Relaxed structures: Ga5Al3N4As4

In Ga5Al3N4As4, every Ga atom was replaced by B or In. Each began in the structure of Ga5Al3N4As4, and the atoms and the lattice relaxed within its symmetry.

B5Al3N4As4 (R3m), unstable to distortion according to a learned potential, relaxed in PBEsol (VASP):
{"group": "R3m", "cell": {"a": 2.888, "c": 77.433}, "sites": [["Al", "3a", 0, 0, 0.2748], ["Al", "3a", 0, 0, 0.7216], ["Al", "3a", 0, 0, 0.8737], ["As", "3a", 0, 0, 0.0952], ["As", "3a", 0, 0, 0.2427], ["As", "3a", 0, 0, 0.4672], ["As", "3a", 0, 0, 0.8396], ["B", "3a", 0, 0, 0.1212], ["B", "3a", 0, 0, 0.357], ["B", "3a", 0, 0, 0.493], ["B", "3a", 0, 0, 0.6374], ["B", "3a", 0, 0, 0.9973], ["N", "3a", 0, 0, 0.3372], ["N", "3a", 0, 0, 0.6177], ["N", "3a", 0, 0, 0.6968], ["N", "3a", 0, 0, 0.9775]]}

In5Al3N4As4 (R3m), unstable to distortion according to a learned potential, relaxed in PBEsol (VASP):
{"group": "R3m", "cell": {"a": 3.758, "c": 75.703}, "sites": [["Al", "3a", 0, 0, 0.1166], ["Al", "3a", 0, 0, 0.2641], ["Al", "3a", 0, 0, 0.7382], ["As", "3a", 0, 0, 0.149], ["As", "3a", 0, 0, 0.5333], ["As", "3a", 0, 0, 0.7707], ["As", "3a", 0, 0, 0.9176], ["In", "3a", 0, 0, 0.0004], ["In", "3a", 0, 0, 0.3703], ["In", "3a", 0, 0, 0.4993], ["In", "3a", 0, 0, 0.6306], ["In", "3a", 0, 0, 0.8838], ["N", "3a", 0, 0, 0.0291], ["N", "3a", 0, 0, 0.2887], ["N", "3a", 0, 0, 0.3994], ["N", "3a", 0, 0, 0.659]]}

In5Al3N4As4 (R3m), held on the lattice of Ga5Al3N4As4, relaxed in r2SCAN (VASP):
{"group": "R3m", "cell": {"a": 3.584, "c": 71.278}, "sites": [["Al", "3a", 0, 0, 0.2621], ["Al", "3a", 0, 0, 0.7358], ["Al", "3a", 0, 0, 0.8839], ["As", "3a", 0, 0, 0.0823], ["As", "3a", 0, 0, 0.2298], ["As", "3a", 0, 0, 0.4672], ["As", "3a", 0, 0, 0.8519], ["In", "3a", 0, 0, 0.1162], ["In", "3a", 0, 0, 0.3695], ["In", "3a", 0, 0, 0.5009], ["In", "3a", 0, 0, 0.6297], ["In", "3a", 0, 0, 0.9996], ["N", "3a", 0, 0, 0.3403], ["N", "3a", 0, 0, 0.6], ["N", "3a", 0, 0, 0.7106], ["N", "3a", 0, 0, 0.9703]]}

In5Al3N4As4 (R3m), held on the lattice of Ga5Al3N4As4, relaxed in PBEsol (VASP):
{"group": "R3m", "cell": {"a": 3.569, "c": 71.579}, "sites": [["Al", "3a", 0, 0, 0.2628], ["Al", "3a", 0, 0, 0.7353], ["Al", "3a", 0, 0, 0.8841], ["As", "3a", 0, 0, 0.0821], ["As", "3a", 0, 0, 0.2304], ["As", "3a", 0, 0, 0.4672], ["As", "3a", 0, 0, 0.8521], ["In", "3a", 0, 0, 0.1158], ["In", "3a", 0, 0, 0.3692], ["In", "3a", 0, 0, 0.5008], ["In", "3a", 0, 0, 0.6299], ["In", "3a", 0, 0, 0.9996], ["N", "3a", 0, 0, 0.3401], ["N", "3a", 0, 0, 0.6002], ["N", "3a", 0, 0, 0.7101], ["N", "3a", 0, 0, 0.9704]]}
